Monoclinic K2GeBr6 from first principles

This crystal was built from K2SnBr6 (P4/mnc) by replacing Sn by Ge, then relaxing it anew from a structure of space group P21/c.

VASP relaxed the cell in r2SCAN, with PBE PAW potentials (K_sv, Ge_d, Br), a 500 eV cutoff, Gaussian smearing of 0.02 eV. That geometry also served for the hybrid HSE06@PBE (GPAW). A copy was also relaxed with PBE (Quantum ESPRESSO).

Computing times, on virtual CPUs of a shared server
Method | k-points | One run
r2SCAN (VASP) | 4×3×2 | not given
r2SCAN (GPAW) | 4×3×2 | 15 min on 8 CPUs
PBE (Quantum ESPRESSO) | 4×3×2 | not given
LAK (VASP) | 4×3×2 | not given
HSE06@PBE (GPAW) | 2×2×1 | 96 s on 4 CPUs
One run is the wall time to compute the 18-atom cell from scratch, at fixed geometry with those k-points, plus any analysis of its bands, orbitals and charges, which differs between methods.

The formation energy's elemental references include the Br2 molecule.

The crystal is monoclinic (P21/c). Its primitive cell in extended XYZ format, in Å:
18
Lattice="7.3339 0 -0.0064 0 7.3717 0 -7.2558 0 10.4742" pbc="T T T"
K 0.112 3.361 2.631
K -3.516 0.325 7.868
K 3.594 7.047 2.6
K -0.034 4.01 7.837
Br 4.062 3.669 2.761
Br 2.23 1.68 5.014
Br -0.356 7.355 2.47
Br -1.398 2.006 10.251
Br -2.152 5.692 5.453
Br -3.984 3.702 7.707
Br -1.643 2.192 5.527
Br 1.985 1.494 0.29
Br 0.434 0.017 7.998
Br 1.721 5.179 4.94
Br 1.476 5.366 0.216
Br -1.907 5.878 10.177
Ge 0 0 0
Ge -3.628 3.686 5.237

Property | Method and value
Band gap (eV) | r2SCAN gives 1.39, HSE06@PBE gives 2.01, PBE gives 1.13
Formation energy (eV/atom) | r2SCAN gives −1.343, PBE gives −1.169
Volume per atom (Å³) | r2SCAN gives 31.44, PBE gives 33.55
Harmonic-mean electron mass (m_e) | r2SCAN gives 0.563, PBE gives 0.644

In r2SCAN the gap is direct; the valence edge is mainly Br p; the conduction edge is mainly Br p and Ge s.

At 0 K, the machine-learned potential PET-OMat-S finds no imaginary vibration in a supercell of 72 atoms.